NbV3O8 (Cm)

The starting structure is Materials Project mp-755814.

Method
VASP relaxed the atoms and the lattice in PBE+U, with PBE PAW potentials (O, V_pv, Nb_pv), a 520 eV cutoff, Gaussian smearing of 0.05 eV, U = 3.25 eV on V d and 6×6×4 k-points along the computed cell's own vectors. r2SCAN was run once at that geometry, with no U, from the same starting spins. The spins are collinear and spin–orbit coupling is left out, so no moment has an orbital part. An atom's moment is the part within a sphere round it, so the atoms' moments needn't add up to the cell's. In a test, such moments on V to Ni lay typically 0.2 to 0.4 μB from measured ordered moments. In a test, a search of spin orders like the one below ended with antiparallel spins for three in four known antiferromagnets, and with parallel ones for seven in eight ferromagnets.

Computing times, on virtual CPUs of a shared Intel Xeon server
Method | k-points | Work | Runs | Total CPU time
PBE+U (VASP) | 6×6×4 | 1 cell of 12 atoms, relaxed | 9 | 5.5 h
r2SCAN (VASP) | 6×6×4 | 1 cell of 12 atoms, fixed geometry | 1 | 50 min
A total includes any relaxation, mostly from another method's geometry, and further runs for band edges, spin states, other properties or references, whose cells and meshes can differ.

The PBE+U formation energy is against the pure elements, each relaxed by the same method but with no U on V. It includes the fitted corrections of Wang et al. (2021) that the Materials Project uses: −0.687 eV for each O and −1.700 eV for each V. In a test on known compounds, such values lay typically 0.05 eV per atom from measured enthalpies, and over 0.18 in one case of ten. It doesn't show whether the crystal is stable against other compounds.

Structure
The crystal is monoclinic, Cm (No. 8), with a = 12.472 Å, b = 3.819 Å, c = 6.713 Å, β = 106.4°. These and the sites are of the conventional cell, and the computed one has 12 atoms.

Element | Site | Position | Spin moment in PBE+U (μB) | Spin moment in r2SCAN (μB)
O | 2a | 0.8626, 0, 0.2979 | −0.07 | −0.10
O | 2a | 0.7678, 0, 0.6559 | 0.00 | 0.00
O | 2a | 0.6351, 0, 0.0044 | −0.13 | −0.14
O | 2a | 0.5573, 0, 0.3708 | −0.08 | −0.09
O | 2a | 0.4355, 0, 0.6211 | −0.02 | −0.02
O | 2a | 0.3699, 0, 0.0080 | −0.01 | −0.02
O | 2a | 0.2346, 0, 0.3410 | −0.01 | 0.00
O | 2a | 0.1406, 0, 0.7101 | −0.02 | −0.04
V | 2a | 0.6007, 0, 0.6842 | 1.84 | 1.68
V | 2a | 0.3983, 0, 0.3138 | 1.13 | 1.31
V | 2a | 0.6917, 0, 0.2627 | 1.13 | 1.07
Nb | 2a | 0.3057, 0, 0.7301 | 0.06 | 0.11

Results
Property | Method and value
Net spin moment of the 12-atom cell | PBE+U gives 4.00 μB, r2SCAN gives 4.00 μB
Formation energy | PBE+U gives −2.639 eV/atom
Volume | PBE+U gives 12.78 Å³ per atom

In PBE+U the state given has parallel spins, and a gap at the computed k-points. Its spins started with sizes of 3 μB on V and 0.6 μB on Nb. The crystal was first relaxed from a start with parallel spins, and two other patterns of signs were then tried at that geometry. The first state is the one given. The nearest other had antiparallel spins that cancel, and lay 22 meV per atom of V above it. An order that wasn't tried may lie lower. The relaxation kept the symmetry of the atoms and their starting spins. Any distortions of under 0.02 Å were then averaged out.